Relaxed structures: NbSe2

Sheets with different numbers of (0001) layers were taken from layered NbSe2, stacked as in the bulk. Each sheet stands free in vacuum, and its atoms and in-plane lattice relaxed.

A sheet of NbSe2 (P-3m1), 1 layer, relaxed in PBE+D3(BJ) (VASP):
3
Lattice="3.4333 0 0 -1.7167 2.9733 0 0 0 16.3673" pbc="T T F"
Se 0 1.982 6.498
Nb 0 0 8.184
Se 1.717 0.991 9.869

A sheet of NbSe2 (P-3m1), 2 layers, relaxed in PBE+D3(BJ) (VASP):
6
Lattice="3.4204 0 0 -1.7102 2.9621 0 0 0 22.4755" pbc="T T F"
Se 0 1.975 6.471
Nb 0 0 8.173
Se 1.71 0.987 9.852
Se 0 1.975 12.623
Nb 0 0 14.302
Se 1.71 0.987 16.004

A sheet of NbSe2 (P-3m1), 3 layers, relaxed in PBE+D3(BJ) (VASP):
9
Lattice="3.4217 0 0 -1.7108 2.9632 0 0 0 28.5836" pbc="T T F"
Se 0 1.975 6.48
Nb 0 0 8.181
Se 1.711 0.988 9.857
Se 0 1.975 12.606
Nb 0 0 14.292
Se 1.711 0.988 15.978
Se 0 1.975 18.727
Nb 0 0 20.403
Se 1.711 0.988 22.104
